Relaxed structures: Ga2AsSb

Films of Ga2AsSb with (11-20) faces were cut to different thicknesses. Each has the bulk's composition, and bare surfaces. The in-plane lattice was held at the bulk's, and all atoms relaxed.

The (11-20) surface of Ga2AsSb (P3m1), 4.2 Å film, relaxed in PBE (GPAW):
8
Lattice="6.9662 0 0 0 7.3208 0 0 0 15.1133" pbc="T T F"
Sb 4.482 1.109 6.106
As 1.019 6.206 6.412
Ga 6.887 0.946 7.214
Ga 3.3 6.38 7.299
Ga 3.3 2.72 7.814
Ga 6.887 4.607 7.899
As 1.019 2.546 8.701
Sb 4.482 4.769 9.008

The (11-20) surface of Ga2AsSb (P3m1), 6.3 Å film, relaxed in PBE (GPAW):
12
Lattice="6.9662 0 0 0 7.3208 0 0 0 17.2267" pbc="T T F"
Sb 4.389 1.415 6.166
As 0.908 5.994 6.386
Ga 3.268 6.462 6.891
Ga 6.86 0.849 6.977
Ga 3.53 2.241 8.613
As 0.981 2.452 8.613
Sb 4.478 4.807 8.613
Ga 0.256 4.985 8.613
Ga 6.86 0.849 10.249
Ga 3.268 6.462 10.335
As 0.908 5.994 10.841
Sb 4.389 1.415 11.061

The (11-20) surface of Ga2AsSb (P3m1), 8.5 Å film, relaxed in PBE (GPAW):
16
Lattice="6.9662 0 0 0 7.3208 0 0 0 19.34" pbc="T T F"
Sb 4.387 1.358 6.075
As 0.897 6.039 6.478
Ga 3.246 6.503 7.006
Ga 6.796 0.861 7.076
Ga 3.485 2.322 8.424
As 0.961 2.458 8.618
Ga 0.196 4.917 8.604
Sb 4.44 4.824 8.671
Sb 4.44 1.164 10.669
Ga 0.196 1.257 10.736
As 0.961 6.119 10.722
Ga 3.485 5.982 10.916
Ga 3.246 2.843 12.334
Ga 6.796 4.521 12.264
As 0.897 2.379 12.862
Sb 4.387 5.019 13.265
